Monoclinic Pb2ZnS2Se from first principles

Pb2ZnS2Se was built from Pb2SnS2Se (Cm; itself made from PbS by substitution) by replacing Sn by Zn.

PBE: plane-wave DFT (GPAW), gave the structure
G0W0@PBE: many-body GW (ABINIT), at the PBE geometry
PET-OMat-S: machine-learned potential, relaxed for itself

Computing times, on virtual CPUs of a shared server
Method | k-points | One run
PBE (GPAW) | 6×6×2 | 3.3 min on 2 CPUs
SCAN (GPAW) | 6×6×2 | 6.5 min on 4 CPUs
HSE06@PBE (GPAW) | 4×4×1 | 52 s on 2 CPUs
G0W0@PBE (ABINIT) | 3×3×1 | not given
PET-OMat-S | n/a | under 1 s on 1 CPU
One run is the wall time to compute the 6-atom cell from scratch, at fixed geometry with those k-points, plus any analysis of its bands, orbitals and charges, which differs between methods.

A machine-learned potential finds that this structure, once disturbed, distorts and gains at least 54 meV per atom. The G0W0@PBE gap is rough, as its k-mesh is coarse. Spin-orbit coupling is left out of the properties listed below, though the crystal holds Pb. The formation energy's elemental references include the S8 molecule. In PBE, the valence edge lies off the points of symmetry and was only roughly located, which at times puts the hole mass 10% or more off. A review of the runs doubts the volume per atom, band gap, formation energy and harmonic-mean hole mass, as the cell's symmetry or starting geometry may have kept it from a lower structure.

Property | PBE | G0W0@PBE | PET-OMat-S
Band gap (eV) | 0.42 | 0.78 | n/a
Formation energy (eV/atom) | −0.481 | n/a | −0.491
Volume per atom (Å³) | 25.03 | n/a | 25.04
Harmonic-mean hole mass (m_e) | 0.44 | n/a | n/a

In PBE the gap is indirect; the valence edge is mainly S p and Pb s. AM05 in the program VASP disagrees on the band gap, giving 0.17 eV. mBJ in the program VASP has no result, as it failed a test of convergence.

At 0 K, PET-OMat-S finds it unstable against strain.

The crystal is monoclinic (Cm). Its primitive cell in POSCAR format:
Pb2ZnS2Se
1.0
3.59 -1.9797 0.0898
3.59 1.9797 0.0898
0.2491 0 10.5724
S Se Zn Pb
2 1 1 2
Direct
0.9917 0.9917 0.4599
0.6245 0.6245 0.8214
0.2623 0.2623 0.1904
0.679 0.679 0.3742
0.9557 0.9557 0.0253
0.3092 0.3092 0.6731

Zn has 3 S at 2.46 to 2.54 and 2 Se at 2.82 Å.